Relaxed structures: Sn3Pb3C4Ge2

Hydrostatic pressure was applied to Sn3Pb3C4Ge2. The atoms and the lattice relaxed at each pressure.

Sn3Pb3C4Ge2 (P3m1), at 1.5 GPa, relaxed in rev-vdW-DF2 (VASP):
{"group": "P3m1", "cell": {"a": 3.869, "c": 19.679}, "sites": [["C", "1a", 0, 0, 0.3573], ["C", "1b", "1/3", "2/3", 0.0604], ["C", "1b", "1/3", "2/3", 0.7098], ["C", "1c", "2/3", "1/3", 0.2145], ["Ge", "1a", 0, 0, 0.8835], ["Ge", "1c", "2/3", "1/3", 0.5325], ["Pb", "1a", 0, 0, 0.0241], ["Pb", "1b", "1/3", "2/3", 0.1776], ["Pb", "1c", "2/3", "1/3", 0.6717], ["Sn", "1a", 0, 0, 0.4696], ["Sn", "1b", "1/3", "2/3", 0.8201], ["Sn", "1c", "2/3", "1/3", 0.3252]]}

Sn3Pb3C4Ge2 (P3m1), at 3 GPa, relaxed in rev-vdW-DF2 (VASP):
{"group": "P3m1", "cell": {"a": 3.844, "c": 19.551}, "sites": [["C", "1a", 0, 0, 0.3572], ["C", "1b", "1/3", "2/3", 0.0601], ["C", "1b", "1/3", "2/3", 0.7096], ["C", "1c", "2/3", "1/3", 0.2142], ["Ge", "1a", 0, 0, 0.8838], ["Ge", "1c", "2/3", "1/3", 0.5329], ["Pb", "1a", 0, 0, 0.0238], ["Pb", "1b", "1/3", "2/3", 0.1774], ["Pb", "1c", "2/3", "1/3", 0.6716], ["Sn", "1a", 0, 0, 0.4698], ["Sn", "1b", "1/3", "2/3", 0.8203], ["Sn", "1c", "2/3", "1/3", 0.3253]]}

Sn3Pb3C4Ge2 (P3m1), at 4.5 GPa, relaxed in rev-vdW-DF2 (VASP):
{"group": "P3m1", "cell": {"a": 3.821, "c": 19.438}, "sites": [["C", "1a", 0, 0, 0.3571], ["C", "1b", "1/3", "2/3", 0.0599], ["C", "1b", "1/3", "2/3", 0.7095], ["C", "1c", "2/3", "1/3", 0.214], ["Ge", "1a", 0, 0, 0.8841], ["Ge", "1c", "2/3", "1/3", 0.5333], ["Pb", "1a", 0, 0, 0.0236], ["Pb", "1b", "1/3", "2/3", 0.1773], ["Pb", "1c", "2/3", "1/3", 0.6716], ["Sn", "1a", 0, 0, 0.4699], ["Sn", "1b", "1/3", "2/3", 0.8205], ["Sn", "1c", "2/3", "1/3", 0.3254]]}
